Relaxed structures: PtSi

The amount of Sb in PtSi was varied, by putting it in place of one Si atom in cells of 32, 16 and 8 atoms. In each cell the atoms and the lattice relaxed.

Sb substituting for Si in PtSi (Pnma), 6.25% Sb, relaxed in PBEsol (VASP):
32
Lattice="-5.6546 0 -5.9232 5.6823 0 -5.9495 5.6685 -7.249 -0.0132" pbc="T T T"
Pt 0.02 -0.892 -10.739
Pt 2.916 -4.556 -10.056
Si 6.716 -6.343 -9.441
Si 1.019 -2.693 -9.369
Si 4.68 -4.562 -8.407
Si -0.989 -0.875 -8.394
Pt 2.726 -6.343 -7.809
Pt 8.536 -6.343 -7.794
Pt 2.837 -2.771 -7.736
Pt 5.803 -6.343 -7.178
Pt -0.008 -2.713 -7.082
Pt 5.66 -2.723 -7.095
Si 1.754 -4.515 -6.463
Si 7.568 -4.51 -6.461
Si -3.914 -0.922 -6.45
Si 1.9 -0.927 -6.447
Si 9.535 -6.343 -5.467
Sb 3.88 -6.343 -5.404
Si -1.801 -2.724 -5.421
Si 3.867 -2.713 -5.434
Pt 0.006 -4.545 -4.803
Pt 5.788 -4.457 -4.801
Pt 0.12 -0.98 -4.788
Pt 2.902 -0.88 -4.12
Pt 2.774 -4.391 -4.041
Pt -2.895 -1.046 -4.028
Si 6.667 -6.343 -3.525
Si 1.005 -2.743 -3.432
Si 4.653 -4.498 -2.504
Si -1.015 -0.938 -2.491
Pt 2.823 -2.665 -1.8
Pt 5.604 -6.343 -1.193

Sb substituting for Si in PtSi (Pnma), 12.5% Sb, relaxed in PBEsol (VASP):
16
Lattice="-5.7348 3.6485 0.0152 5.7348 3.6485 -0.0152 0.0161 3.6485 -5.9691" pbc="T T T"
Si -1.802 4.561 -5.445
Sb -1.784 8.209 -5.423
Pt 0.095 6.294 -4.816
Pt 0.095 10.124 -4.816
Pt 2.846 6.518 -4.063
Pt -2.889 6.252 -4.047
Si 1.124 4.561 -3.491
Si 0.962 8.209 -3.506
Si -1.03 2.785 -2.496
Si -1.03 6.336 -2.496
Pt -3.031 4.561 -1.813
Pt 2.893 4.561 -1.82
Pt 0.127 4.561 -1.266
Pt -0.094 0.912 -1.203
Si 1.822 2.764 -0.525
Si 1.822 6.357 -0.525

Sb substituting for Si in PtSi (Pnma), 25% Sb, relaxed in PBEsol (VASP):
8
Lattice="0 -3.671 0 -5.9528 0 0.0678 0.0722 0 -5.9833" pbc="T T T"
Sb -1.784 -2.753 -5.354
Pt -5.691 -0.918 -4.8
Pt -3.035 -0.918 -3.87
Si -4.824 -2.753 -3.453
Si -1.004 -0.918 -2.586
Pt -3.103 -2.753 -1.741
Pt -0.009 -2.753 -1.339
Si -4.073 -0.918 -0.52
